Relaxed structures: Gd2Sc2O

In Gd2Sc2O at 8 GPa, every Gd atom was replaced by Er or Yb. Each began in the structure of Gd2Sc2O, and the atoms and the lattice relaxed at 8 GPa within its symmetry.

Yb2Sc2O (P4/mmm), at 8 GPa, relaxed in PBEsol (VASP):
{"group": "P4/mmm", "cell": {"a": 4.66, "c": 4.212}, "sites": [["O", "1b", 0, 0, 0.5], ["Sc", "1a", 0, 0, 0], ["Sc", "1c", 0.5, 0.5, 0], ["Yb", "2e", 0, 0.5, 0.5]]}

Yb2Sc2O (P4/mmm), at 8 GPa, relaxed in r2SCAN (VASP):
{"group": "P4/mmm", "cell": {"a": 4.766, "c": 4.208}, "sites": [["O", "1b", 0, 0, 0.5], ["Sc", "1a", 0, 0, 0], ["Sc", "1c", 0.5, 0.5, 0], ["Yb", "2e", 0, 0.5, 0.5]]}

Yb2Sc2O (P4/mmm), at 8 GPa, relaxed in r2SCAN-L (VASP):
{"group": "P4/mmm", "cell": {"a": 4.776, "c": 4.201}, "sites": [["O", "1b", 0, 0, 0.5], ["Sc", "1a", 0, 0, 0], ["Sc", "1c", 0.5, 0.5, 0], ["Yb", "2e", 0, 0.5, 0.5]]}

Yb2Sc2O (P4/mmm), at 8 GPa, relaxed in OFR2 (VASP):
{"group": "P4/mmm", "cell": {"a": 4.716, "c": 4.202}, "sites": [["O", "1b", 0, 0, 0.5], ["Sc", "1a", 0, 0, 0], ["Sc", "1c", 0.5, 0.5, 0], ["Yb", "2e", 0, 0.5, 0.5]]}
